Relaxed structures: Ge

The amount of In in Ge was varied, by putting it in place of one Ge atom (site 1 of 2) in cells of 32 and 8 atoms. In each cell the atoms and the lattice relaxed.

Ge (P63/mmc), relaxed in RPBE (VASP):
{"group": "P6_3/mmc", "cell": {"a": 4.121, "c": 13.5}, "sites": [["Ge", "4e", 0, 0, 0.0933], ["Ge", "4f", "1/3", "2/3", 0.1558]]}

In substituting for Ge (site 1 of 2) in Ge (P63/mmc), 3.12% In, relaxed in r2SCAN (VASP):
{"group": "P3m1", "cell": {"a": 8.037, "c": 13.236}, "sites": [["Ge", "1a", 0, 0, 0.0938], ["Ge", "1a", 0, 0, 0.6022], ["Ge", "1a", 0, 0, 0.9073], ["Ge", "1b", "1/3", "2/3", 0.6556], ["Ge", "1b", "1/3", "2/3", 0.8438], ["Ge", "1c", "2/3", "1/3", 0.1555], ["Ge", "1c", "2/3", "1/3", 0.3436], ["Ge", "3d", 0, 0.5, 0.907], ["Ge", "3d", 0.0022, 0.5011, 0.4061], ["Ge", "3d", 0.1686, 0.3371, 0.1547], ["Ge", "3d", 0.1717, 0.3433, 0.3397], ["Ge", "3d", 0.3343, 0.1671, 0.6587], ["Ge", "3d", 0.3351, 0.1675, 0.8453], ["Ge", "3d", 0.5002, 0.0003, 0.5931], ["Ge", "3d", 0.5002, 0.0004, 0.0914], ["In", "1a", 0, 0, 0.4098]]}

In substituting for Ge (site 1 of 2) in Ge (P63/mmc), 3.12% In, relaxed in PBEsol (GPAW):
{"group": "P3m1", "cell": {"a": 8.05, "c": 13.253}, "sites": [["Ge", "1a", 0, 0, 0.0939], ["Ge", "1a", 0, 0, 0.6017], ["Ge", "1a", 0, 0, 0.9073], ["Ge", "1b", "1/3", "2/3", 0.6556], ["Ge", "1b", "1/3", "2/3", 0.8438], ["Ge", "1c", "2/3", "1/3", 0.1557], ["Ge", "1c", "2/3", "1/3", 0.3437], ["Ge", "3d", 0.0001, 0.5, 0.907], ["Ge", "3d", 0.0021, 0.5011, 0.4062], ["Ge", "3d", 0.1685, 0.337, 0.1548], ["Ge", "3d", 0.1711, 0.3422, 0.34], ["Ge", "3d", 0.3345, 0.1673, 0.6585], ["Ge", "3d", 0.3351, 0.1675, 0.8452], ["Ge", "3d", 0.5002, 0.0003, 0.593], ["Ge", "3d", 0.5003, 0.0006, 0.0915], ["In", "1a", 0, 0, 0.4099]]}

In substituting for Ge (site 1 of 2) in Ge (P63/mmc), 3.12% In, relaxed in RPBE (VASP):
{"group": "P3m1", "cell": {"a": 8.273, "c": 13.604}, "sites": [["Ge", "1a", 0, 0, 0.094], ["Ge", "1a", 0, 0, 0.6018], ["Ge", "1a", 0, 0, 0.9073], ["Ge", "1b", "1/3", "2/3", 0.6555], ["Ge", "1b", "1/3", "2/3", 0.8438], ["Ge", "1c", "2/3", "1/3", 0.1553], ["Ge", "1c", "2/3", "1/3", 0.3435], ["Ge", "3d", 0.0001, 0.5, 0.9067], ["Ge", "3d", 0.002, 0.501, 0.4064], ["Ge", "3d", 0.1688, 0.3375, 0.1547], ["Ge", "3d", 0.1717, 0.3434, 0.3397], ["Ge", "3d", 0.3341, 0.1671, 0.6588], ["Ge", "3d", 0.3351, 0.1675, 0.8454], ["Ge", "3d", 0.5002, 0.0003, 0.5934], ["Ge", "3d", 0.5003, 0.0007, 0.0913], ["In", "1a", 0, 0, 0.4098]]}

In substituting for Ge (site 1 of 2) in Ge (P63/mmc), 3.12% In, relaxed in PBE (CP2K):
{"group": "P3m1", "cell": {"a": 8.179, "c": 13.466}, "sites": [["Ge", "1a", 0, 0, 0.0941], ["Ge", "1a", 0, 0, 0.6017], ["Ge", "1a", 0, 0, 0.9076], ["Ge", "1b", "1/3", "2/3", 0.6557], ["Ge", "1b", "1/3", "2/3", 0.8439], ["Ge", "1c", "2/3", "1/3", 0.1556], ["Ge", "1c", "2/3", "1/3", 0.3437], ["Ge", "3d", 0.002, 0.501, 0.4065], ["Ge", "3d", 0.1688, 0.3376, 0.1546], ["Ge", "3d", 0.1719, 0.3438, 0.3395], ["Ge", "3d", 0.3342, 0.1671, 0.6588], ["Ge", "3d", 0.335, 0.1675, 0.8453], ["Ge", "3d", 0.5, 0, 0.9069], ["Ge", "3d", 0.5002, 0.0003, 0.5933], ["Ge", "3d", 0.5004, 0.0008, 0.0912], ["In", "1a", 0, 0, 0.4094]]}

In substituting for Ge (site 1 of 2) in Ge (P63/mmc), 12.5% In, spin-polarized, relaxed in r2SCAN (VASP):
8
Lattice="4.0244 0 0 -2.0122 3.4852 0 0 0 13.7499" pbc="T T T"
Ge 0 0 1.18
Ge 0 2.323 2.022
Ge 0 2.323 4.447
In 0 0 5.713
Ge 0 0 8.335
Ge 2.012 1.162 9.174
Ge 2.012 1.162 11.653
Ge 0 0 12.477

In substituting for Ge (site 1 of 2) in Ge (P63/mmc), 12.5% In, spin-polarized, relaxed in PBEsol (GPAW):
8
Lattice="4.0227 0 0 -2.0114 3.4838 0 0 0 13.74" pbc="T T T"
Ge 0 0 1.183
Ge 0 2.323 2.028
Ge 0 2.323 4.46
In 0 0 5.707
Ge 0 0 8.315
Ge 2.011 1.161 9.16
Ge 2.011 1.161 11.639
Ge 0 0 12.468

In substituting for Ge (site 1 of 2) in Ge (P63/mmc), 12.5% In, spin-polarized, relaxed in RPBE (VASP):
8
Lattice="4.1412 0 0 -2.0706 3.5864 0 0 0 14.1322" pbc="T T T"
Ge 0 0 1.211
Ge 0 2.391 2.075
Ge 0 2.391 4.57
In 0 0 5.877
Ge 0 0 8.57
Ge 2.071 1.195 9.426
Ge 2.071 1.195 11.978
Ge 0 0 12.821

In substituting for Ge (site 1 of 2) in Ge (P63/mmc), 12.5% In, spin-polarized, relaxed in PBE (CP2K):
8
Lattice="4.0913 0 0 -2.0456 3.5431 0 0 0 14.0035" pbc="T T T"
Ge 0 0 1.196
Ge 0 2.362 2.053
Ge 0 2.362 4.524
In 0 0 5.829
Ge 0 0 8.493
Ge 2.046 1.181 9.345
Ge 2.046 1.181 11.867
Ge 0 0 12.706
